Relaxed structures: Ge2Sn6PO15

A second P atom was put on O sites at different distances from the first, in P-doped GeSn3O8. All runs used one cell of 24 atoms, in which the atoms and the lattice relaxed.

Ge2Sn6PO15 (Pmm2), spin-polarized, relaxed in PBE (VASP):
{"group": "Pmm2", "cell": {"a": 6.412, "b": 6.78, "c": 7.02}, "sites": [["Ge", "1b", 0, 0.5, 0.9695], ["Ge", "1c", 0.5, 0, 0.5457], ["O", "1a", 0, 0, 0.1927], ["O", "1a", 0, 0, 0.7938], ["O", "1b", 0, 0.5, 0.3108], ["O", "1b", 0, 0.5, 0.6982], ["O", "1c", 0.5, 0, 0.8025], ["O", "1d", 0.5, 0.5, 0.2988], ["O", "1d", 0.5, 0.5, 0.6916], ["O", "4i", 0.2293, 0.3165, 0.9892], ["O", "4i", 0.2611, 0.1879, 0.5166], ["P", "1c", 0.5, 0, 0.2238], ["Sn", "1a", 0, 0, 0.4882], ["Sn", "1d", 0.5, 0.5, 0.994], ["Sn", "2e", 0.2338, 0, 0.9855], ["Sn", "2f", 0.2496, 0.5, 0.4982]]}

GeSn3PO7 (P1), close pair, relaxed in PBE (VASP):
24
Lattice="6.4213 0.123 0.1279 -0.1395 0.0593 -7.2195 0.1293 7.029 -0.0571" pbc="T T T"
Sn 4.679 0.285 -7.06
O 6.323 7.108 -5.771
P 2.96 6.771 -5.571
O 3.265 3.777 -5.021
O -0.021 3.726 -4.898
P 1.932 1.301 -4.244
Sn 0.081 6.92 -3.745
Sn 1.628 3.777 -3.624
Sn 4.826 3.599 -3.543
O 4.828 1.42 -3.41
O 4.803 5.853 -3.348
O 1.659 5.716 -3.221
Ge 3.454 0.181 -3.012
O 3.246 3.524 -2.209
O 6.44 3.521 -2.104
O 3.224 0.161 -1.258
O 6.302 0.212 -1.29
Ge 6.449 3.653 -0.242
O 1.492 4.794 -0.19
Sn 1.539 7.026 -0.18
O 4.981 4.901 -0.082
O 1.475 2.277 -0.034
Sn 3.25 3.612 0.001
O 4.957 2.368 0.059

GeSn3PO7 (Pmm2), middle pair, relaxed in PBE (VASP):
{"group": "Pmm2", "cell": {"a": 6.471, "b": 6.693, "c": 7.546}, "sites": [["Ge", "1b", 0, 0.5, 0.9368], ["Ge", "1c", 0.5, 0, 0.5671], ["O", "1a", 0, 0, 0.2017], ["O", "1a", 0, 0, 0.8079], ["O", "1b", 0, 0.5, 0.342], ["O", "1b", 0, 0.5, 0.6949], ["O", "1c", 0.5, 0, 0.8121], ["O", "1d", 0.5, 0.5, 0.6818], ["O", "4i", 0.2229, 0.317, 0.9675], ["O", "4i", 0.2624, 0.1843, 0.5346], ["P", "1c", 0.5, 0, 0.2306], ["P", "1d", 0.5, 0.5, 0.2703], ["Sn", "1a", 0, 0, 0.4952], ["Sn", "1d", 0.5, 0.5, 0.9462], ["Sn", "2e", 0.2318, 0, 0.9923], ["Sn", "2f", 0.2402, 0.5, 0.5103]]}

GeSn3PO7 (Pmm2), far pair, spin-polarized, relaxed in PBE (VASP):
{"group": "Pmm2", "cell": {"a": 6.331, "b": 6.854, "c": 7.709}, "sites": [["Ge", "1b", 0, 0.5, 0.9433], ["Ge", "1c", 0.5, 0, 0.5584], ["O", "1a", 0, 0, 0.1823], ["O", "1b", 0, 0.5, 0.3557], ["O", "1b", 0, 0.5, 0.7056], ["O", "1c", 0.5, 0, 0.7949], ["O", "1d", 0.5, 0.5, 0.3095], ["O", "1d", 0.5, 0.5, 0.682], ["O", "4i", 0.2301, 0.3215, 0.9953], ["O", "4i", 0.2696, 0.1842, 0.5036], ["P", "1a", 0, 0, 0.7636], ["P", "1c", 0.5, 0, 0.2265], ["Sn", "1a", 0, 0, 0.4396], ["Sn", "1d", 0.5, 0.5, 0.0371], ["Sn", "2e", 0.2502, 0, 0.9931], ["Sn", "2f", 0.2558, 0.5, 0.5099]]}
